Relaxed structures: MnFe2Co8Ni

One point defect at a time was put into MnFe2Co8Ni: Co vacancy (next to 11 Co and 1 Ni); Co vacancy (next to 8 Co, 2 Fe and 2 Mn). The perfect cell has 36 atoms. Its lattice was held, and the atoms relaxed.

MnFe2Co8Ni (Cmm2), spin-polarized, relaxed in r2SCAN:
{"group": "Cmm2", "cell": {"a": 3.548, "b": 10.728, "c": 7.072}, "sites": [["Co", "2a", 0, 0, 0.4994], ["Co", "2b", 0, 0.5, 0.2619], ["Co", "4e", 0, 0.1664, 0.7367], ["Co", "4e", 0, 0.1673, 0.2628], ["Co", "4e", 0, 0.3333, 0.5012], ["Fe", "4e", 0, 0.3292, 0.9985], ["Mn", "2a", 0, 0, 0.999], ["Ni", "2b", 0, 0.5, 0.7416]]}

A neutral Co vacancy (next to 11 Co and 1 Ni) in MnFe2Co8Ni (Cmm2), 36-atom cell, spin-polarized, relaxed in r2SCAN (doubtful: the cells may differ in a second way, such as a distortion that only some of them made, so their differences needn't come from the stated change):
35
Lattice="0 0 -7.072 5.3217 -5.364 0 -5.3217 -5.364 0" pbc="T T T"
Fe -0.218 -7.218 -7.054
Fe -3.548 -7.145 -7.062
Mn 1.774 -5.582 -7.062
Fe -1.555 -1.854 -7.054
Fe 1.774 -8.718 -7.026
Ni -0.037 -5.424 -5.265
Ni 3.585 -5.424 -5.265
Co -0.08 -8.884 -5.227
Co 1.774 -7.174 -5.193
Ni -3.548 -5.273 -5.233
Co 1.774 -3.648 -5.201
Co -1.694 -3.52 -5.227
Co -1.969 -7.14 -5.114
Co 0.195 -1.776 -5.114
Co 1.774 -8.889 -3.581
Co -0.1 -7.155 -3.552
Co -1.674 -1.791 -3.552
Co 0.004 -10.647 -3.535
Co 1.774 -5.45 -3.535
Co -1.778 -5.283 -3.535
Co 0.043 -3.644 -3.527
Co 3.504 -3.644 -3.527
Co 1.774 -7.208 -1.866
Co -1.987 -7.136 -1.95
Co -3.548 -5.265 -1.883
Co 1.774 -3.648 -1.862
Co 0.213 -1.772 -1.95
Co -0.06 -8.862 -1.844
Co -0.028 -5.447 -1.835
Co 3.576 -5.447 -1.835
Co -1.714 -3.498 -1.844
Mn 0.064 -10.638 0
Mn -1.838 -5.274 0
Fe 0.155 -3.599 0
Fe 3.392 -3.599 0

A neutral Co vacancy (next to 11 Co and 1 Ni) in MnFe2Co8Ni (Cmm2), 36-atom cell, spin-polarized, relaxed in PBEsol (doubtful):
35
Lattice="0 0 -6.9073 5.2175 -5.2292 0 -5.2175 -5.2292 0" pbc="T T T"
Fe 1.739 -8.71 -6.906
Fe 1.739 -1.75 -6.901
Co -0.012 -8.692 -5.156
Co 1.739 -6.971 -5.155
Ni -0.007 -5.237 -5.177
Ni 3.485 -5.237 -5.177
Co -1.727 -3.463 -5.156
Co -1.811 -6.983 -5.083
Ni -3.478 -5.227 -5.13
Co 1.739 -3.482 -5.112
Co 0.072 -1.753 -5.083
Co 1.739 -8.708 -3.454
Co -0.015 -10.43 -3.448
Co -0.008 -6.976 -3.447
Co -1.724 -5.201 -3.448
Co 1.739 -5.237 -3.445
Co -0.001 -3.501 -3.445
Co 3.48 -3.501 -3.445
Co -1.731 -1.747 -3.447
Co -0.007 -8.696 -1.754
Co -1.807 -6.974 -1.827
Co 1.739 -6.976 -1.758
Co -3.478 -5.253 -1.817
Co -1.732 -3.467 -1.754
Co 1.739 -3.482 -1.788
Co 0.068 -1.745 -1.827
Co 0.005 -5.246 -1.737
Co 3.474 -5.246 -1.737
Fe -0.01 -6.971 0
Mn -5.192 -5.238 -0.003
Mn -1.765 -5.238 -0.003
Mn 1.739 -5.227 -0.002
Fe 0.041 -3.482 0
Fe 3.437 -3.482 0
Fe -1.729 -1.742 0

A neutral Co vacancy (next to 8 Co, 2 Fe and 2 Mn) in MnFe2Co8Ni (Cmm2), 36-atom cell, spin-polarized, relaxed in r2SCAN:
{"group": "Cmm2", "cell": {"a": 10.643, "b": 10.728, "c": 7.072}, "sites": [["Co", "2b", 0, 0.5, 0.4988], ["Co", "4d", 0.1634, 0, 0.4974], ["Co", "4d", 0.1683, 0.5, 0.2616], ["Co", "4e", 0, 0.1639, 0.4998], ["Co", "4e", 0, 0.3333, 0.2643], ["Co", "4e", 0, 0.334, 0.7333], ["Co", "8f", 0.1642, 0.1676, 0.2617], ["Co", "8f", 0.1662, 0.1665, 0.7373], ["Co", "8f", 0.1674, 0.3342, 0.5013], ["Fe", "4e", 0, 0.1758, 0.0018], ["Fe", "8f", 0.1678, 0.3305, 0.9974], ["Mn", "2b", 0, 0.5, 0.9986], ["Mn", "4d", 0.1631, 0, 0.0058], ["Ni", "2a", 0, 0, 0.7499], ["Ni", "4d", 0.1684, 0.5, 0.741]]}

A neutral Co vacancy (next to 8 Co, 2 Fe and 2 Mn) in MnFe2Co8Ni (Cmm2), 36-atom cell, spin-polarized, relaxed in PBEsol (doubtful):
{"group": "Cmm2", "cell": {"a": 10.435, "b": 10.458, "c": 6.907}, "sites": [["Co", "2b", 0, 0.5, 0.4994], ["Co", "4d", 0.1654, 0, 0.4948], ["Co", "4d", 0.1659, 0.5, 0.2529], ["Co", "4e", 0, 0.1633, 0.4942], ["Co", "4e", 0, 0.3314, 0.7435], ["Co", "4e", 0, 0.3331, 0.2554], ["Co", "8f", 0.1657, 0.1658, 0.7466], ["Co", "8f", 0.1665, 0.3327, 0.5004], ["Co", "8f", 0.1675, 0.1673, 0.2534], ["Fe", "4e", 0, 0.1649, 0.0059], ["Fe", "8f", 0.1642, 0.3342, 0.999], ["Mn", "2b", 0, 0.5, 0.9993], ["Mn", "4d", 0.1631, 0, 0.0078], ["Ni", "2a", 0, 0, 0.749], ["Ni", "4d", 0.1679, 0.5, 0.7472]]}
